Relaxed structures: Ni3Sn

One point defect at a time was put into Ni3Sn: Ni vacancy; Sn vacancy; Ni-on-Sn antisite. The perfect cell has 24 atoms. Its lattice was held, and the atoms relaxed.

A neutral Ni vacancy in Ni3Sn (P63/mmc), 24-atom cell, relaxed in PBEsol (VASP):
23
Lattice="2.6152 -4.5297 -4.1947 -5.2305 0 -4.1947 2.6152 4.5297 -4.1947" pbc="T T T"
Ni -1.26 -0.713 -9.446
Ni 1.249 -0.72 -9.442
Ni 0.011 1.438 -9.442
Ni 1.247 0.72 -7.353
Ni 3.965 0.729 -7.358
Ni -1.399 -3.855 -7.345
Sn -2.536 -1.504 -7.337
Sn 2.536 -1.504 -7.344
Ni -1.247 0.72 -7.329
Sn 0 3.009 -7.341
Ni -2.661 3.062 -7.331
Sn 0.005 -2.983 -5.316
Ni 2.615 -3.057 -5.243
Ni -3.977 -0.717 -5.247
Ni -1.249 -0.72 -5.24
Ni 1.26 -0.713 -5.236
Ni -0.011 1.438 -5.24
Sn -2.62 1.547 -5.171
Sn 2.615 1.517 -5.243
Ni 1.362 3.813 -5.24
Ni 0.045 -1.467 -3.156
Ni -1.216 0.674 -3.142
Ni 1.266 0.729 -3.129

A neutral Sn vacancy in Ni3Sn (P63/mmc), 24-atom cell, spin-polarized, relaxed in PBEsol (VASP):
{"group": "R32", "cell": {"a": 9.059, "c": 12.584}, "sites": [["Ni", "9d", 0, 0.5111, 0], ["Ni", "9e", 0, 0.8244, 0.5], ["Ni", "18f", 0.0003, 0.8305, 0.8364], ["Ni", "18f", 0.0083, 0.5115, 0.6667], ["Sn", "6c", 0, 0, 0.3332], ["Sn", "9e", 0, 0.3351, 0.5]]}

A neutral Ni-on-Sn antisite in Ni3Sn (P63/mmc), 24-atom cell, spin-polarized, relaxed in PBEsol (VASP):
{"group": "R32", "cell": {"a": 9.059, "c": 12.584}, "sites": [["Ni", "3a", 0, 0, 0], ["Ni", "9d", 0, 0.5113, 0], ["Ni", "9e", 0, 0.8218, 0.5], ["Ni", "18f", 0.0013, 0.8334, 0.8358], ["Ni", "18f", 0.0102, 0.5119, 0.6665], ["Sn", "6c", 0, 0, 0.3352], ["Sn", "9e", 0, 0.3337, 0.5]]}
